Tetragonal Os2MnCoSn8 from first principles

This crystal was derived from FeCoSn4 (I422) by replacing Fe by Os, then making a 1 + 1 superlattice of Co and Mn (001) planes.

The geometry is from PBEsol (VASP, 500 eV cutoff) under symmetry constraints. Single-point runs followed with r2SCAN (VASP). Values from the machine-learned potential SevenNet-0 follow a separate relaxation.

Computing times, on virtual CPUs of a shared Intel Xeon server
Method | k-points | One run
PBEsol (VASP) | 6×5×5 | not given
r2SCAN (VASP) | 6×5×5 | not given
MS-PBEl (VASP) | 6×5×5 | not given
SevenNet-0 | n/a | under 1 s on 1 CPU
PBEsol+DMFT (w2dynamics) | 6×6×6 | 14 min on 8 CPUs
One run is the wall time to compute the 12-atom cell from scratch, at fixed geometry with those k-points, plus any analysis of its bands, orbitals and charges, which differs between methods. DMFT's k-points and times are for primitive cells, which can have fewer atoms, and one run covers its bands and all the iterations of its loop.

The formation energy's elemental references include antiferromagnetic fcc Mn. The density of states is a broadened average over interpolated bands, and can be 20% or more from the value at the Fermi level itself. The spins were started parallel, and another order may lie lower.

The crystal is tetragonal (P422). Its primitive cell in extended XYZ format, in Å:
12
Lattice="0 0 5.4652 6.4524 0 0 0 6.4524 0" pbc="T T T"
Os 0 0 0
Os 3.226 3.226 2.733
Mn 3.226 3.226 0
Co 0 0 2.733
Sn 4.29 1.009 1.392
Sn 1.009 4.29 4.073
Sn 5.443 4.29 1.392
Sn 2.162 1.009 4.073
Sn 2.162 5.443 1.392
Sn 5.443 2.162 4.073
Sn 1.009 2.162 1.392
Sn 4.29 5.443 4.073

Method | Formation energy (eV/atom) | Spin moment per atom (μB) | Volume per atom (Å³) | Density of states within 0.4 eV of E_F (states/eV per atom)
PBEsol | −0.037 | 0.24 | 18.96 | 0.61
SevenNet-0 | −0.030 | n/a | 20.02 | n/a
r2SCAN | n/a | 0.29 | n/a | 0.50

It has no band gap in PBEsol, and the states at the Fermi level are mainly Os d, Co d and Mn d. r2SCAN-L in the program VASP has no result, as it failed a test of convergence. Dynamical mean-field theory (PBEsol+DMFT in w2dynamics; U = 7.3 eV and J = 0.88 eV on Co d; U = 6 eV and J = 0.76 eV on Mn d) describes the paramagnet at 600 K. Such results depend on U and J. The paramagnet is a bad metal, in which d electrons of Mn scatter too strongly to form quasiparticles, so it has no mass enhancement. It has unscreened d moments of up to 3.0 μB.

At 0 K, SevenNet-0 finds it unstable, with imaginary vibration at the zone centre (down to 40i cm⁻¹).